Relaxed structures: Mg2C

A uniaxial stress strained Mg2C along [001]. Positive strain is tensile. The atoms and the rest of the lattice relaxed, so that the only stress is the imposed one.

Mg2C (Fm-3m), relaxed in r2SCAN+D4 (VASP):
{"group": "Fm-3m", "cell": {"a": 5.403}, "sites": [["C", "4a", 0, 0, 0], ["Mg", "8c", 0.25, 0.25, 0.25]]}

Mg2C (Fm-3m), -1.2% uniaxial strain along [001], relaxed in PBEsol (VASP):
{"group": "I4/mmm", "cell": {"a": 3.836, "c": 5.359}, "sites": [["C", "2a", 0, 0, 0], ["Mg", "4d", 0, 0.5, 0.25]]}

Mg2C (Fm-3m), -1.2% uniaxial strain along [001], relaxed in LDA (GPAW):
{"group": "I4/mmm", "cell": {"a": 3.789, "c": 5.293}, "sites": [["C", "2a", 0, 0, 0], ["Mg", "4d", 0, 0.5, 0.25]]}

Mg2C (Fm-3m), -1.2% uniaxial strain along [001], relaxed in r2SCAN+D4 (VASP):
{"group": "I4/mmm", "cell": {"a": 3.82, "c": 5.338}, "sites": [["C", "2a", 0, 0, 0], ["Mg", "4d", 0, 0.5, 0.25]]}

Mg2C (Fm-3m), -2.4% uniaxial strain along [001], relaxed in PBEsol (VASP):
{"group": "I4/mmm", "cell": {"a": 3.836, "c": 5.294}, "sites": [["C", "2a", 0, 0, 0], ["Mg", "4d", 0, 0.5, 0.25]]}

Mg2C (Fm-3m), -2.4% uniaxial strain along [001], relaxed in LDA (GPAW):
{"group": "I4/mmm", "cell": {"a": 3.79, "c": 5.229}, "sites": [["C", "2a", 0, 0, 0], ["Mg", "4d", 0, 0.5, 0.25]]}

Mg2C (Fm-3m), -2.4% uniaxial strain along [001], relaxed in r2SCAN+D4 (VASP):
{"group": "I4/mmm", "cell": {"a": 3.821, "c": 5.273}, "sites": [["C", "2a", 0, 0, 0], ["Mg", "4d", 0, 0.5, 0.25]]}

Mg2C (Fm-3m), -3.6% uniaxial strain along [001], relaxed in PBEsol (VASP):
{"group": "I4/mmm", "cell": {"a": 3.838, "c": 5.229}, "sites": [["C", "2a", 0, 0, 0], ["Mg", "4d", 0, 0.5, 0.25]]}

Mg2C (Fm-3m), -3.6% uniaxial strain along [001], relaxed in LDA (GPAW):
{"group": "I4/mmm", "cell": {"a": 3.792, "c": 5.164}, "sites": [["C", "2a", 0, 0, 0], ["Mg", "4d", 0, 0.5, 0.25]]}

Mg2C (Fm-3m), -3.6% uniaxial strain along [001], relaxed in r2SCAN+D4 (VASP):
{"group": "I4/mmm", "cell": {"a": 3.822, "c": 5.209}, "sites": [["C", "2a", 0, 0, 0], ["Mg", "4d", 0, 0.5, 0.25]]}

Mg2C (Fm-3m), -3.6% uniaxial strain along [001], other dimensions held, relaxed in PBEsol (VASP):
{"group": "I4/mmm", "cell": {"a": 3.835, "c": 5.229}, "sites": [["C", "2a", 0, 0, 0], ["Mg", "4d", 0, 0.5, 0.25]]}

Mg2C (Fm-3m), -3.6% uniaxial strain along [001], other dimensions held, relaxed in LDA (GPAW):
{"group": "I4/mmm", "cell": {"a": 3.788, "c": 5.164}, "sites": [["C", "2a", 0, 0, 0], ["Mg", "4d", 0, 0.5, 0.25]]}

Mg2C (Fm-3m), -3.6% uniaxial strain along [001], other dimensions held, relaxed in r2SCAN+D4 (VASP):
{"group": "I4/mmm", "cell": {"a": 3.821, "c": 5.209}, "sites": [["C", "2a", 0, 0, 0], ["Mg", "4d", 0, 0.5, 0.25]]}
